Relaxed structures: CdZn6O7

Biaxial strain was applied to CdZn6O7 in the (010) plane. Positive strain is tensile. Indices refer to the conventional cell of the ordered crystal (Imm2). On the cubic axes of the simpler crystal in which Zn and Cd aren't told apart, (010) is of the type {110}. The atoms and the rest of the lattice relaxed, so that the only stress is the imposed one.

CdZn6O7 (Imm2), +0.8% biaxial strain in the (010) plane, relaxed in PBEsol (VASP):
{"group": "Imm2", "cell": {"a": 3.287, "b": 22.852, "c": 4.65}, "sites": [["Cd", "2a", 0, 0, 0.006], ["O", "2b", 0, 0.5, 0.195], ["O", "4d", 0, 0.08, 0.2626], ["O", "4d", 0, 0.2162, 0.2581], ["O", "4d", 0, 0.3547, 0.2579], ["Zn", "4d", 0, 0.1473, 0.998], ["Zn", "4d", 0, 0.2853, 0.9991], ["Zn", "4d", 0, 0.4238, 0.9988]]}

CdZn6O7 (Imm2), +1.6% biaxial strain in the (010) plane, relaxed in PBEsol (VASP):
{"group": "Imm2", "cell": {"a": 3.313, "b": 22.671, "c": 4.686}, "sites": [["Cd", "2a", 0, 0, 0.0025], ["O", "2b", 0, 0.5, 0.1969], ["O", "4d", 0, 0.0799, 0.2642], ["O", "4d", 0, 0.2162, 0.2599], ["O", "4d", 0, 0.3548, 0.2597], ["Zn", "4d", 0, 0.1472, 0.9968], ["Zn", "4d", 0, 0.2853, 0.998], ["Zn", "4d", 0, 0.4237, 0.9966]]}

CdZn6O7 (Imm2), +2.4% biaxial strain in the (010) plane, relaxed in PBEsol (VASP):
{"group": "Imm2", "cell": {"a": 3.339, "b": 22.497, "c": 4.723}, "sites": [["Cd", "2a", 0, 0, 0.9993], ["O", "2b", 0, 0.5, 0.1987], ["O", "4d", 0, 0.0798, 0.2657], ["O", "4d", 0, 0.2161, 0.2615], ["O", "4d", 0, 0.3549, 0.2613], ["Zn", "4d", 0, 0.1472, 0.9958], ["Zn", "4d", 0, 0.2853, 0.9971], ["Zn", "4d", 0, 0.4237, 0.9946]]}

CdZn6O7 (Imm2), +2.4% biaxial strain in the (010) plane, other dimensions held, relaxed in PBEsol (VASP):
{"group": "Imm2", "cell": {"a": 3.339, "b": 23.04, "c": 4.723}, "sites": [["Cd", "2a", 0, 0, 0.0026], ["O", "2b", 0, 0.5, 0.1966], ["O", "4d", 0, 0.0797, 0.2631], ["O", "4d", 0, 0.216, 0.2585], ["O", "4d", 0, 0.3548, 0.2582], ["Zn", "4d", 0, 0.147, 0.9984], ["Zn", "4d", 0, 0.2853, 0.9996], ["Zn", "4d", 0, 0.4239, 0.9974]]}
